Crystal record: HfMoTaC3 (I4mm)

This crystal was derived from HfZrTaC3 (I4mm; itself made from HfC by substitution) by replacing Zr by Mo.

We optimised the atoms and lattice with plane-wave PBE in VASP, keeping the symmetry. For comparison we relaxed it with the machine-learned potential PET-OMat-S.

Computing times, on virtual CPUs of a shared server
Method | k-points | One run
PBE (VASP) | 11×11×11 | 2.5 min on 1 CPU
r2SCAN (VASP) | 11×11×11 | 4.1 min on 2 CPUs
PET-OMat-S | n/a | under 1 s on 1 CPU
One run is the wall time to compute the 6-atom cell from scratch, at fixed geometry with those k-points, plus any analysis of its bands, orbitals and charges, which differs between methods.

A machine-learned potential finds that this structure, once disturbed, distorts and gains at least 11 meV per atom. The formation energy's elemental references include diamond-cubic C. The plasma energy is the unscreened one, from the bands' slopes on the Fermi surface, which was sampled on a fine grid of its own, and not on the k-mesh. It is not the plasmon's energy, which is shifted by transitions between bands. Among metals that have been measured, Drude fits to optical data mostly come within 10% of such values for simple and noble metals. They are up to about 40% lower for transition metals and their compounds, and lower still for strongly correlated ones. The mean over directions is a root mean square, and can be far from the value in any one direction: here the values in the basal plane and along c differ by a factor of up to 1.7. Spin-orbit coupling can matter with Hf and Ta: in tests on metals with 5d elements, it lowered the plasma energy by 5% typically and 17% at most. The product ρλ of resistivity and mean free path follows from the Fermi surface alone, which was sampled on a fine grid of its own, and not on the k-mesh. It assumes one mean free path λ for all electrons, and gives neither ρ nor λ by itself. The smaller it is, the less resistivity a thin film's or wire's surfaces add. As a guide to real films it is rough: among metals that have been measured, fits to resistivity against thickness match it for some, and are larger for most, at times tenfold. The mean over directions is a harmonic one, and can be far from the value in any one direction: here the values in the basal plane and along c differ by a factor of up to 2.6. Spin-orbit coupling can matter with Hf and Ta: in tests on W and Pt, it raised ρλ by 10 to 25%.

data_HfMoTaC3
_symmetry_space_group_name_H-M 'I4mm'
_symmetry_Int_Tables_number 107
_cell_length_a 3.173
_cell_length_b 3.173
_cell_length_c 13.52
_cell_angle_alpha 90
_cell_angle_beta 90
_cell_angle_gamma 90
loop_
_atom_site_label
_atom_site_fract_x
_atom_site_fract_y
_atom_site_fract_z
C1 0 0 0.1686
C2 0 0 0.8305
C3 0 0 0.5025
Mo1 0 0 0.3345
Hf1 0 0 0.9969
Ta1 0 0 0.667

At 0 K, PET-OMat-S finds it unstable, with imaginary vibration in a supercell of 24 atoms (down to 162i cm⁻¹).

Property | Method and value
Formation energy (eV/atom) | PBE gives −0.517, PET-OMat-S gives −0.512
Volume per atom (Å³) | PBE gives 11.34, PET-OMat-S gives 11.36
Drude plasma energy (mean over directions), in eV | PBE gives 5.22
Resistivity times mean free path, ρλ (mean over directions), in 10⁻¹⁶ Ω m² | PBE gives 10.5

It has no band gap in PBE.